Relaxed structures: CdHgBe2Te4

In CdHgBe2Te4, every Cd atom was replaced by Mg, Sn or Pb. Each began in the structure of CdHgBe2Te4, and the atoms and the lattice relaxed within its symmetry.

CdHgBe2Te4 (P3m1), relaxed in r2SCAN:
{"group": "P3m1", "cell": {"a": 4.278, "c": 14.496}, "sites": [["Be", "1b", "1/3", "2/3", 0.5147], ["Be", "1c", "2/3", "1/3", 0.737], ["Cd", "1b", "1/3", "2/3", 0.9909], ["Hg", "1c", "2/3", "1/3", 0.2723], ["Te", "1b", "1/3", "2/3", 0.1828], ["Te", "1b", "1/3", "2/3", 0.6843], ["Te", "1c", "2/3", "1/3", 0.4636], ["Te", "1c", "2/3", "1/3", 0.9044]]}

MgHgBe2Te4 (P3m1), relaxed in PBEsol:
{"group": "P3m1", "cell": {"a": 4.213, "c": 14.355}, "sites": [["Be", "1b", "1/3", "2/3", 0.5147], ["Be", "1c", "2/3", "1/3", 0.7371], ["Hg", "1c", "2/3", "1/3", 0.2731], ["Mg", "1b", "1/3", "2/3", 0.989], ["Te", "1b", "1/3", "2/3", 0.1813], ["Te", "1b", "1/3", "2/3", 0.6849], ["Te", "1c", "2/3", "1/3", 0.4645], ["Te", "1c", "2/3", "1/3", 0.9053]]}

SnHgBe2Te4 (P3m1), unstable to distortion according to a learned potential, relaxed in PBEsol:
{"group": "P3m1", "cell": {"a": 4.08, "c": 15.926}, "sites": [["Be", "1b", "1/3", "2/3", 0.5185], ["Be", "1c", "2/3", "1/3", 0.7202], ["Hg", "1c", "2/3", "1/3", 0.2976], ["Sn", "1b", "1/3", "2/3", 0.9869], ["Te", "1b", "1/3", "2/3", 0.2056], ["Te", "1b", "1/3", "2/3", 0.6742], ["Te", "1c", "2/3", "1/3", 0.472], ["Te", "1c", "2/3", "1/3", 0.8749]]}

PbHgBe2Te4 (P3m1), unstable to distortion according to a learned potential, relaxed in PBEsol:
{"group": "P3m1", "cell": {"a": 4.128, "c": 15.809}, "sites": [["Be", "1b", "1/3", "2/3", 0.5175], ["Be", "1c", "2/3", "1/3", 0.7197], ["Hg", "1c", "2/3", "1/3", 0.2958], ["Pb", "1b", "1/3", "2/3", 0.9905], ["Te", "1b", "1/3", "2/3", 0.2063], ["Te", "1b", "1/3", "2/3", 0.6741], ["Te", "1c", "2/3", "1/3", 0.4715], ["Te", "1c", "2/3", "1/3", 0.8747]]}

MgHgBe2Te4 (P3m1), held on the lattice of CdHgBe2Te4, relaxed in r2SCAN:
{"group": "P3m1", "cell": {"a": 4.279, "c": 14.494}, "sites": [["Be", "1b", "1/3", "2/3", 0.515], ["Be", "1c", "2/3", "1/3", 0.7391], ["Hg", "1c", "2/3", "1/3", 0.2712], ["Mg", "1b", "1/3", "2/3", 0.9883], ["Te", "1b", "1/3", "2/3", 0.1802], ["Te", "1b", "1/3", "2/3", 0.6853], ["Te", "1c", "2/3", "1/3", 0.4633], ["Te", "1c", "2/3", "1/3", 0.9076]]}

MgHgBe2Te4 (P3m1), held on the lattice of CdHgBe2Te4, relaxed in PBEsol:
{"group": "P3m1", "cell": {"a": 4.237, "c": 14.342}, "sites": [["Be", "1b", "1/3", "2/3", 0.5145], ["Be", "1c", "2/3", "1/3", 0.7372], ["Hg", "1c", "2/3", "1/3", 0.2724], ["Mg", "1b", "1/3", "2/3", 0.9888], ["Te", "1b", "1/3", "2/3", 0.1817], ["Te", "1b", "1/3", "2/3", 0.6851], ["Te", "1c", "2/3", "1/3", 0.4644], ["Te", "1c", "2/3", "1/3", 0.9059]]}
